Computed properties of FeIrNiGa (F-43m)

The starting structure is a calculated one from the Alexandria database (agm001355530).

Structure relaxed by r2SCAN in our DFT code. Relaxed separately: the hybrid HSE06 (our DFT code) and PBEsol (our DFT code).

Computing times, on virtual CPUs of a shared AMD EPYC server
Method | k-points | One run
r2SCAN (our DFT code) | 10×10×10 | 47 s on 1 CPU
r2SCAN (VASP) | 10×10×10 | not given
PBEsol (our DFT code) | 10×10×10 | 30 s on 1 CPU
TM (VASP) | 10×10×10 | not given
r2SCAN+rVV10 (our DFT code) | 10×10×10 | 31 s on 1 CPU
HSE12s (our DFT code) | 8×8×8 | 55 s on 6 CPUs
HSE06 (our DFT code) | 8×8×8 | 54 s on 6 CPUs
RPA@PBEsol (VASP) | n/a | not given
PBEsol+DMFT (w2dynamics) | 18×18×18 | not given
One run is the wall time to compute the 4-atom cell from scratch, at fixed geometry with those k-points, plus any analysis of its bands, orbitals and charges, which differs between methods. The RPA's time for a cell covers about twenty starts of its program, on the primitive cell and several k-meshes, which count as one run. DMFT's k-points and times are for primitive cells, which can have fewer atoms, and one run covers its bands and all the iterations of its loop.

A machine-learned potential finds that this structure, once disturbed, distorts and gains at least 40 meV per atom. r2SCAN tends to overstate a metal's moments. The Fermi velocity is from interpolated bands, which at times puts it 10 to 20% too low. HSE06 tends to make a metal's bands too wide and its moments too large, so a GGA is often nearer to measurement. The density of states is a broadened average over interpolated bands, and can be 20% or more from the value at the Fermi level itself. Bulk FeIrNiGa was computed with parallel spins. At its relaxed geometry under PBEsol, one antiparallel start ends within 15 meV per magnetic atom, so the true order is left open.

The crystal is cubic (F-43m). Its primitive cell in extended XYZ format, in Å:
4
Lattice="0 2.9486 2.9486 2.9486 0 2.9486 2.9486 2.9486 0" pbc="T T T"
Fe 0 0 0
Ni 4.423 4.423 4.423
Ga 2.949 2.949 2.949
Ir 1.474 1.474 1.474

At 0 K, PBEsol finds it unstable against strain, though HSE06 finds no imaginary vibration at the zone centre. The RPA's numerical error is about 5 meV per atom in a crystal with a clear gap and 15 in one without (40 in a magnetic metal), or at times three times that, so it doesn't resolve smaller differences. Its formation energies count from magnetic elements whose own energies can be 0.1 to 0.2 eV per atom off. In RPA@PBEsol (VASP), at the r2SCAN geometry and so with some strain energy, this crystal's formation energy from the elements is −0.295 eV/atom.

Formation energy (eV/atom): r2SCAN gives −0.287, PBEsol gives −0.197
Spin moment per atom (μB): r2SCAN gives 1.00, HSE06 gives 1.38, PBEsol gives 0.89
Volume per atom (Å³): r2SCAN gives 12.82, PBEsol gives 12.56
Density of states at E_F (states/eV per atom): r2SCAN gives 0.87, HSE06 gives 0.50, PBEsol gives 1.05
Highest phonon at Γ (cm⁻¹): PBEsol gives 217
Mean Fermi velocity (10⁵ m/s): r2SCAN gives 2.9, PBEsol gives 2.3

It has no band gap in r2SCAN, and the states at the Fermi level are mainly Ni d and Fe d. It has none in HSE12s or HSE06 either. The hybrid HSE12s in our DFT code disagrees on the density of states at E_F, giving 0.18 states/eV per atom. Dynamical mean-field theory (PBEsol+DMFT in w2dynamics; U = 6.6 eV and J = 0.82 eV on Fe d; U = 8.5 eV and J = 0.93 eV on Ni d) describes the paramagnet at 600 K. Such results depend on U and J. The paramagnet is a bad metal, in which d electrons of Fe scatter too strongly to form quasiparticles, so it has no mass enhancement. It has unscreened d moments of up to 2.7 μB.